Crystal record: CsRb2NaF4 (Imm2)

This crystal was derived from Cs3AgF4 (Immm) by replacing 66.7% of the Cs by Rb in an ordered pattern, then replacing Ag by Na.

r2SCAN: meta-GGA DFT, gave the structure
HSE06: hybrid DFT, relaxed for itself
PBEsol: plane-wave DFT, relaxed for itself
PET-MAD-S 1.6: machine-learned potential, relaxed for itself

Computing times, on virtual CPUs of a shared AMD EPYC server
Method | k-points | One run
r2SCAN | 6×6×6 | 93 s on 1 CPU
PBEsol | 6×6×6 | 54 s on 1 CPU
r2SCAN+D3(BJ) | 6×6×6 | 49 s on 1 CPU
PBE0 | 4×4×4 | 62 s on 2 CPUs
HSE06 | 4×4×4 | 58 s on 2 CPUs
PET-MAD-S 1.6 | n/a | under 1 s on 1 CPU
One run is the wall time to compute the 8-atom cell from scratch, at fixed geometry with those k-points, plus any analysis of its bands, orbitals and charges, which differs between methods. Semilocal runs correct the energies, forces and stresses of PBE0 and HSE06 for a coarse k-mesh, and a single run's time leaves them out.

The HSE06 k-mesh is coarse, which can put its gap about 0.05 eV off.

data_CsRb2NaF4
_symmetry_space_group_name_H-M 'Imm2'
_symmetry_Int_Tables_number 44
_cell_length_a 3.825
_cell_length_b 6.667
_cell_length_c 13.549
_cell_angle_alpha 90
_cell_angle_beta 90
_cell_angle_gamma 90
loop_
_atom_site_label
_atom_site_fract_x
_atom_site_fract_y
_atom_site_fract_z
F1 0 0.2287 0.6154
F2 0 0.2454 0.3867
Na1 0 0 0.4988
Rb1 0 0 0.9989
Rb2 0 0.5 0.2208
Cs1 0.5 0 0.2772

Cs has 6 F at 2.84 to 2.92 Å; Na has 4 F at 2.20 to 2.23 Å.

Property | r2SCAN | HSE06 | PBEsol | PET-MAD-S 1.6
Band gap (eV) | 5.75 | 6.88 | 5.06 | n/a
Formation energy (eV/atom) | −2.802 | −2.658 | −2.594 | −2.823
Volume per atom (Å³) | 21.59 | 22.31 | 21.35 | 21.53
Harmonic-mean electron mass (m_e) | 0.531 | 0.519 | 0.500 | n/a
Mean electronic permittivity | 2.07 | n/a | 2.18 | n/a
Highest TO phonon at Γ (cm⁻¹) | 322 | 305 | 310 | 320

In r2SCAN the gap is direct; the valence edge is mainly F p; the conduction edge is mainly Rb s, Cs s and Na s.

At 0 K, r2SCAN finds a vibration that is very soft or unstable.